Relaxed structures: La2CuSi

In La2CuSi, every Cu atom was replaced by Pd or Au. Each began in the structure of La2CuSi, and the atoms and the lattice relaxed within its symmetry.

La2CuSi (Amm2), relaxed in PBEsol (our DFT code):
{"group": "Amm2", "cell": {"a": 4.146, "b": 4.331, "c": 10.727}, "sites": [["Cu", "2a", 0, 0, 0.3024], ["La", "2a", 0, 0, 0.0048], ["La", "2b", 0.5, 0, 0.7118], ["Si", "2b", 0.5, 0, 0.4191]]}

La2CuSi (Amm2), relaxed in PBEsol+D3(BJ) (Quantum ESPRESSO):
{"group": "Amm2", "cell": {"a": 4.061, "b": 4.218, "c": 10.579}, "sites": [["Cu", "2a", 0, 0, 0.3018], ["La", "2a", 0, 0, 0.0111], ["La", "2b", 0.5, 0, 0.7075], ["Si", "2b", 0.5, 0, 0.4177]]}

La2CuSi (Amm2), relaxed in N12 (VASP):
{"group": "Amm2", "cell": {"a": 4.17, "b": 4.257, "c": 10.93}, "sites": [["Cu", "2a", 0, 0, 0.3032], ["La", "2a", 0, 0, 0.0022], ["La", "2b", 0.5, 0, 0.712], ["Si", "2b", 0.5, 0, 0.4207]]}

La2CuSi (Amm2), relaxed in r2SCAN+SOC (our DFT code):
{"group": "Amm2", "cell": {"a": 4.235, "b": 4.408, "c": 10.913}, "sites": [["Cu", "2a", 0, 0, 0.3016], ["La", "2a", 0, 0, 0.9997], ["La", "2b", 0.5, 0, 0.7158], ["Si", "2b", 0.5, 0, 0.421]]}

La2CuSi (Amm2), relaxed in HSE06 (our DFT code):
{"group": "Amm2", "cell": {"a": 4.282, "b": 4.337, "c": 11.184}, "sites": [["Cu", "2a", 0, 0, 0.3003], ["La", "2a", 0, 0, 0.9971], ["La", "2b", 0.5, 0, 0.7171], ["Si", "2b", 0.5, 0, 0.4236]]}

La2CuSi (Amm2), relaxed in HISS+SOC (our DFT code):
{"group": "Amm2", "cell": {"a": 4.285, "b": 4.333, "c": 11.286}, "sites": [["Cu", "2a", 0, 0, 0.3007], ["La", "2a", 0, 0, 0.996], ["La", "2b", 0.5, 0, 0.7178], ["Si", "2b", 0.5, 0, 0.4235]]}

La2PdSi (Amm2), relaxed in PBEsol (our DFT code):
{"group": "Amm2", "cell": {"a": 4.28, "b": 4.288, "c": 10.807}, "sites": [["La", "2a", 0, 0, 0.0021], ["La", "2b", 0.5, 0, 0.7163], ["Pd", "2a", 0, 0, 0.2934], ["Si", "2b", 0.5, 0, 0.4263]]}

La2PdSi (Amm2), relaxed in N12 (VASP):
{"group": "Amm2", "cell": {"a": 4.284, "b": 4.262, "c": 10.846}, "sites": [["La", "2a", 0, 0, 0.9982], ["La", "2b", 0.5, 0, 0.2854], ["Pd", "2a", 0, 0, 0.7044], ["Si", "2b", 0.5, 0, 0.5739]]}

La2PdSi (Amm2), relaxed in r2SCAN+SOC (our DFT code):
{"group": "Amm2", "cell": {"a": 4.374, "b": 4.254, "c": 11.312}, "sites": [["La", "2a", 0, 0, 0.0039], ["La", "2b", 0.5, 0, 0.2777], ["Pd", "2a", 0, 0, 0.7106], ["Si", "2b", 0.5, 0, 0.5697]]}

La2PdSi (Amm2), relaxed in HSE06 (our DFT code):
{"group": "Amm2", "cell": {"a": 4.38, "b": 4.212, "c": 11.48}, "sites": [["La", "2a", 0, 0, 0.0062], ["La", "2b", 0.5, 0, 0.2767], ["Pd", "2a", 0, 0, 0.7091], ["Si", "2b", 0.5, 0, 0.5699]]}

La2PdSi (Amm2), relaxed in HISS+SOC (our DFT code):
{"group": "Amm2", "cell": {"a": 4.398, "b": 4.209, "c": 11.514}, "sites": [["La", "2a", 0, 0, 0.0071], ["La", "2b", 0.5, 0, 0.2763], ["Pd", "2a", 0, 0, 0.7085], ["Si", "2b", 0.5, 0, 0.5701]]}

La2AuSi (Amm2), relaxed in PBEsol (our DFT code):
{"group": "Amm2", "cell": {"a": 4.332, "b": 4.329, "c": 11.076}, "sites": [["Au", "2a", 0, 0, 0.7115], ["La", "2a", 0, 0, 0.0002], ["La", "2b", 0.5, 0, 0.2828], ["Si", "2b", 0.5, 0, 0.5674]]}

La2AuSi (Amm2), relaxed in PBEsol+D3(BJ) (Quantum ESPRESSO):
{"group": "Amm2", "cell": {"a": 4.254, "b": 4.273, "c": 10.885}, "sites": [["Au", "2a", 0, 0, 0.2901], ["La", "2a", 0, 0, 0.0033], ["La", "2b", 0.5, 0, 0.7136], ["Si", "2b", 0.5, 0, 0.4311]]}

La2AuSi (Amm2), relaxed in N12 (VASP):
{"group": "Amm2", "cell": {"a": 4.348, "b": 4.269, "c": 11.171}, "sites": [["Au", "2a", 0, 0, 0.7095], ["La", "2a", 0, 0, 0.0006], ["La", "2b", 0.5, 0, 0.2847], ["Si", "2b", 0.5, 0, 0.5671]]}

La2AuSi (Amm2), relaxed in r2SCAN+SOC (our DFT code):
{"group": "Amm2", "cell": {"a": 4.408, "b": 4.381, "c": 11.262}, "sites": [["Au", "2a", 0, 0, 0.7151], ["La", "2a", 0, 0, 0.0028], ["La", "2b", 0.5, 0, 0.2784], ["Si", "2b", 0.5, 0, 0.5655]]}

La2AuSi (Amm2), relaxed in HSE06 (our DFT code):
{"group": "Amm2", "cell": {"a": 4.437, "b": 4.343, "c": 11.348}, "sites": [["Au", "2a", 0, 0, 0.714], ["La", "2a", 0, 0, 0.004], ["La", "2b", 0.5, 0, 0.2791], ["Si", "2b", 0.5, 0, 0.5649]]}

La2AuSi (Amm2), relaxed in HISS+SOC (our DFT code):
{"group": "Amm2", "cell": {"a": 4.403, "b": 4.363, "c": 11.368}, "sites": [["Au", "2a", 0, 0, 0.7119], ["La", "2a", 0, 0, 0.0035], ["La", "2b", 0.5, 0, 0.2789], ["Si", "2b", 0.5, 0, 0.5676]]}

La2PdSi (Amm2), held on the lattice of La2CuSi, relaxed in r2SCAN (our DFT code):
{"group": "Amm2", "cell": {"a": 4.234, "b": 4.411, "c": 10.91}, "sites": [["La", "2a", 0, 0, 0.0003], ["La", "2b", 0.5, 0, 0.7191], ["Pd", "2a", 0, 0, 0.2902], ["Si", "2b", 0.5, 0, 0.4285]]}

La2PdSi (Amm2), held on the lattice of La2CuSi, relaxed in PBEsol (our DFT code):
{"group": "Amm2", "cell": {"a": 4.146, "b": 4.331, "c": 10.727}, "sites": [["La", "2a", 0, 0, 0.0046], ["La", "2b", 0.5, 0, 0.7155], ["Pd", "2a", 0, 0, 0.2917], ["Si", "2b", 0.5, 0, 0.4263]]}

La2PdSi (Amm2), held on the lattice of La2CuSi, relaxed in N12 (VASP):
{"group": "Amm2", "cell": {"a": 4.169, "b": 4.256, "c": 10.933}, "sites": [["La", "2a", 0, 0, 0.0027], ["La", "2b", 0.5, 0, 0.7146], ["Pd", "2a", 0, 0, 0.2938], ["Si", "2b", 0.5, 0, 0.427]]}

La2PdSi (Amm2), held on the lattice of La2CuSi, relaxed in r2SCAN+SOC (our DFT code):
{"group": "Amm2", "cell": {"a": 4.235, "b": 4.408, "c": 10.912}, "sites": [["La", "2a", 0, 0, 0.0003], ["La", "2b", 0.5, 0, 0.7191], ["Pd", "2a", 0, 0, 0.2901], ["Si", "2b", 0.5, 0, 0.4286]]}

La2PdSi (Amm2), held on the lattice of La2CuSi, relaxed in HSE06 (our DFT code):
{"group": "Amm2", "cell": {"a": 4.283, "b": 4.336, "c": 11.182}, "sites": [["La", "2a", 0, 0, 0.9961], ["La", "2b", 0.5, 0, 0.7215], ["Pd", "2a", 0, 0, 0.2896], ["Si", "2b", 0.5, 0, 0.4309]]}

La2PdSi (Amm2), held on the lattice of La2CuSi, relaxed in HISS+SOC (our DFT code):
{"group": "Amm2", "cell": {"a": 4.287, "b": 4.333, "c": 11.281}, "sites": [["La", "2a", 0, 0, 0.9949], ["La", "2b", 0.5, 0, 0.7222], ["Pd", "2a", 0, 0, 0.2901], ["Si", "2b", 0.5, 0, 0.431]]}
